Relaxed structures: K2PdBr4

The amount of Cu in K2PdBr4 was varied, by putting it in place of one Pd atom in cells of 42 and 28 atoms. In each cell the atoms and the lattice relaxed.

K2PdBr4 (P4/mmm), relaxed in PBEsol (Quantum ESPRESSO):
{"group": "P4/mmm", "cell": {"a": 7.328, "c": 4.271}, "sites": [["Br", "4j", 0.2352, 0.2352, 0], ["K", "2e", 0, 0.5, 0.5], ["Pd", "1a", 0, 0, 0]]}

Cu substituting for Pd in K2PdBr4 (P4/mmm), 16.7% Cu, spin-polarized, relaxed in PBEsol (Quantum ESPRESSO):
{"group": "I4/mmm", "cell": {"a": 10.361, "c": 25.579}, "sites": [["Br", "8i", 0, 0.2323, 0], ["Br", "8j", 0, 0.2355, 0.5], ["Br", "16n", 0, 0.2353, 0.1664], ["Br", "16n", 0, 0.2353, 0.3331], ["Cu", "2a", 0, 0, 0], ["K", "8f", 0.25, 0.25, 0.25], ["K", "16m", 0.2493, 0.2493, 0.417], ["Pd", "2b", 0, 0, 0.5], ["Pd", "4e", 0, 0, 0.1666], ["Pd", "4e", 0, 0, 0.3331]]}

Cu substituting for Pd in K2PdBr4 (P4/mmm), 25% Cu, spin-polarized, relaxed in PBEsol (Quantum ESPRESSO):
{"group": "I4/mmm", "cell": {"a": 10.363, "c": 17.036}, "sites": [["Br", "8i", 0, 0.2325, 0], ["Br", "8j", 0, 0.2354, 0.5], ["Br", "16n", 0, 0.2352, 0.2494], ["Cu", "2a", 0, 0, 0], ["K", "16m", 0.2493, 0.2493, 0.3756], ["Pd", "2b", 0, 0, 0.5], ["Pd", "4e", 0, 0, 0.2495]]}
